Relaxed structures: PbBi

Films of PbBi with (110) faces were cut to different thicknesses. Each has the bulk's composition, and bare surfaces. Indices refer to the conventional cell of the ordered crystal (P4/mmm). On the cubic axes of the simpler crystal in which Pb and Bi aren't told apart, (110) is of the type {100}. The in-plane lattice was held at the bulk's, and all atoms relaxed.

PbBi (P4/mmm), relaxed in r2SCAN+SOC:
{"group": "P4/mmm", "cell": {"a": 3.53, "c": 5.142}, "sites": [["Bi", "1a", 0, 0, 0], ["Pb", "1d", 0.5, 0.5, 0.5]]}

The (110) surface of PbBi (P4/mmm), 7.5 Å film, relaxed in PBE:
6
Lattice="5.1485 0 0 0 5.0027 0 0 0 17.9919" pbc="T T F"
Pb 2.574 0 6.572
Bi 0 2.501 6.677
Bi 0 0 8.996
Pb 2.574 2.501 8.996
Bi 0 2.501 11.315
Pb 2.574 0 11.42

The (110) surface of PbBi (P4/mmm), 7.5 Å film, relaxed in r2SCAN+SOC:
6
Lattice="5.142 0 0 0 4.9924 0 0 0 17.9919" pbc="T T F"
Pb 2.571 0 6.635
Bi 0 2.496 6.615
Bi 0 0 8.996
Pb 2.571 2.496 8.996
Pb 2.571 0 11.357
Bi 0 2.496 11.377

The (110) surface of PbBi (P4/mmm), 10.0 Å film, relaxed in PBE:
8
Lattice="5.1485 0 0 0 5.0027 0 0 0 20.4879" pbc="T T F"
Pb 2.574 0 6.584
Bi 0 2.501 6.669
Bi 0 0 8.89
Pb 2.574 2.501 8.947
Pb 2.574 0 11.541
Bi 0 2.501 11.598
Bi 0 0 13.819
Pb 2.574 2.501 13.904

The (110) surface of PbBi (P4/mmm), 10.0 Å film, relaxed in r2SCAN+SOC:
8
Lattice="5.142 0 0 0 4.9924 0 0 0 20.4879" pbc="T T F"
Pb 2.571 0 6.622
Bi 0 2.496 6.605
Pb 2.571 2.496 8.822
Bi 0 0 8.889
Bi 0 2.496 11.599
Pb 2.571 0 11.666
Bi 0 0 13.883
Pb 2.571 2.496 13.866

The (110) surface of PbBi (P4/mmm), 12.5 Å film, relaxed in PBE:
10
Lattice="5.1485 0 0 0 5.0027 0 0 0 22.9839" pbc="T T F"
Pb 2.574 0 6.533
Bi 0 2.501 6.66
Bi 0 0 8.862
Pb 2.574 2.501 8.928
Pb 2.574 0 11.492
Bi 0 2.501 11.492
Bi 0 0 14.121
Pb 2.574 2.501 14.056
Bi 0 2.501 16.324
Pb 2.574 0 16.451

The (110) surface of PbBi (P4/mmm), 12.5 Å film, relaxed in r2SCAN+SOC:
10
Lattice="5.142 0 0 0 4.9924 0 0 0 22.9839" pbc="T T F"
Pb 2.571 0 6.62
Bi 0 2.496 6.619
Bi 0 0 8.853
Pb 2.571 2.496 8.932
Pb 2.571 0 11.492
Bi 0 2.496 11.492
Bi 0 0 14.131
Pb 2.571 2.496 14.052
Pb 2.571 0 16.364
Bi 0 2.496 16.364

The (110) surface of PbBi (P4/mmm), 15.0 Å film, relaxed in PBE:
12
Lattice="5.1485 0 0 0 5.0027 0 0 0 25.4798" pbc="T T F"
Pb 2.574 0 6.514
Bi 0 2.501 6.572
Pb 2.574 2.501 8.838
Bi 0 0 8.98
Bi 0 2.501 11.371
Pb 2.574 0 11.593
Pb 2.574 2.501 13.887
Bi 0 0 14.109
Bi 0 2.501 16.5
Pb 2.574 0 16.642
Bi 0 0 18.908
Pb 2.574 2.501 18.966

The (110) surface of PbBi (P4/mmm), 15.0 Å film, relaxed in r2SCAN+SOC:
12
Lattice="5.142 0 0 0 4.9924 0 0 0 25.4798" pbc="T T F"
Pb 2.571 0 6.548
Bi 0 2.496 6.5
Pb 2.571 2.496 8.724
Bi 0 0 9.003
Bi 0 2.496 11.322
Pb 2.571 0 11.683
Pb 2.571 2.496 13.796
Bi 0 0 14.158
Bi 0 2.496 16.477
Pb 2.571 0 16.756
Pb 2.571 2.496 18.932
Bi 0 0 18.98
